Relaxed structures: YUO4

Biaxial strain was applied to YUO4 in the (001) plane. Positive strain is tensile. The atoms and the rest of the lattice relaxed, so that the only stress is the imposed one.

YUO4 (P4/mmm), spin-polarized, relaxed in PBEsol (VASP):
{"group": "P4/mmm", "cell": {"a": 3.735, "c": 5.306}, "sites": [["O", "4i", 0, 0.5, 0.2389], ["U", "1a", 0, 0, 0], ["Y", "1d", 0.5, 0.5, 0.5]]}

YUO4 (P4/mmm), spin-polarized, relaxed in rVV10+U (our DFT code):
{"group": "P4/mmm", "cell": {"a": 3.818, "c": 5.442}, "sites": [["O", "4i", 0, 0.5, 0.2422], ["U", "1a", 0, 0, 0], ["Y", "1d", 0.5, 0.5, 0.5]]}

YUO4 (P4/mmm), spin-polarized, relaxed in r2SCAN (our DFT code):
{"group": "P4/mmm", "cell": {"a": 3.766, "c": 5.346}, "sites": [["O", "4i", 0, 0.5, 0.2391], ["U", "1a", 0, 0, 0], ["Y", "1d", 0.5, 0.5, 0.5]]}

YUO4 (P4/mmm), +0.8% biaxial strain in the (001) plane, spin-polarized, relaxed in PBEsol (VASP):
{"group": "P4/mmm", "cell": {"a": 3.765, "c": 5.284}, "sites": [["O", "4i", 0, 0.5, 0.2389], ["U", "1a", 0, 0, 0], ["Y", "1d", 0.5, 0.5, 0.5]]}

YUO4 (P4/mmm), +0.8% biaxial strain in the (001) plane, spin-polarized, relaxed in r2SCAN (our DFT code):
{"group": "P4/mmm", "cell": {"a": 3.796, "c": 5.325}, "sites": [["O", "4i", 0, 0.5, 0.2391], ["U", "1a", 0, 0, 0], ["Y", "1d", 0.5, 0.5, 0.5]]}

YUO4 (P4/mmm), +1.6% biaxial strain in the (001) plane, spin-polarized, relaxed in PBEsol (VASP):
{"group": "P4/mmm", "cell": {"a": 3.795, "c": 5.264}, "sites": [["O", "4i", 0, 0.5, 0.2389], ["U", "1a", 0, 0, 0], ["Y", "1d", 0.5, 0.5, 0.5]]}

YUO4 (P4/mmm), +1.6% biaxial strain in the (001) plane, spin-polarized, relaxed in r2SCAN (our DFT code):
{"group": "P4/mmm", "cell": {"a": 3.826, "c": 5.306}, "sites": [["O", "4i", 0, 0.5, 0.2391], ["U", "1a", 0, 0, 0], ["Y", "1d", 0.5, 0.5, 0.5]]}

YUO4 (P4/mmm), +2.4% biaxial strain in the (001) plane, spin-polarized, relaxed in PBEsol (VASP):
{"group": "P4/mmm", "cell": {"a": 3.825, "c": 5.244}, "sites": [["O", "4i", 0, 0.5, 0.2389], ["U", "1a", 0, 0, 0], ["Y", "1d", 0.5, 0.5, 0.5]]}

YUO4 (P4/mmm), +2.4% biaxial strain in the (001) plane, spin-polarized, relaxed in rVV10+U (our DFT code):
{"group": "P4/mmm", "cell": {"a": 3.909, "c": 5.386}, "sites": [["O", "4i", 0, 0.5, 0.2424], ["U", "1a", 0, 0, 0], ["Y", "1d", 0.5, 0.5, 0.5]]}

YUO4 (P4/mmm), +2.4% biaxial strain in the (001) plane, spin-polarized, relaxed in r2SCAN (our DFT code):
{"group": "P4/mmm", "cell": {"a": 3.857, "c": 5.288}, "sites": [["O", "4i", 0, 0.5, 0.2392], ["U", "1a", 0, 0, 0], ["Y", "1d", 0.5, 0.5, 0.5]]}

YUO4 (P4/mmm), +2.4% biaxial strain in the (001) plane, other dimensions held, spin-polarized, relaxed in PBEsol (VASP):
{"group": "P4/mmm", "cell": {"a": 3.825, "c": 5.306}, "sites": [["O", "4i", 0, 0.5, 0.2382], ["U", "1a", 0, 0, 0], ["Y", "1d", 0.5, 0.5, 0.5]]}

YUO4 (P4/mmm), +2.4% biaxial strain in the (001) plane, other dimensions held, spin-polarized, relaxed in r2SCAN (our DFT code):
{"group": "P4/mmm", "cell": {"a": 3.857, "c": 5.346}, "sites": [["O", "4i", 0, 0.5, 0.2384], ["U", "1a", 0, 0, 0], ["Y", "1d", 0.5, 0.5, 0.5]]}
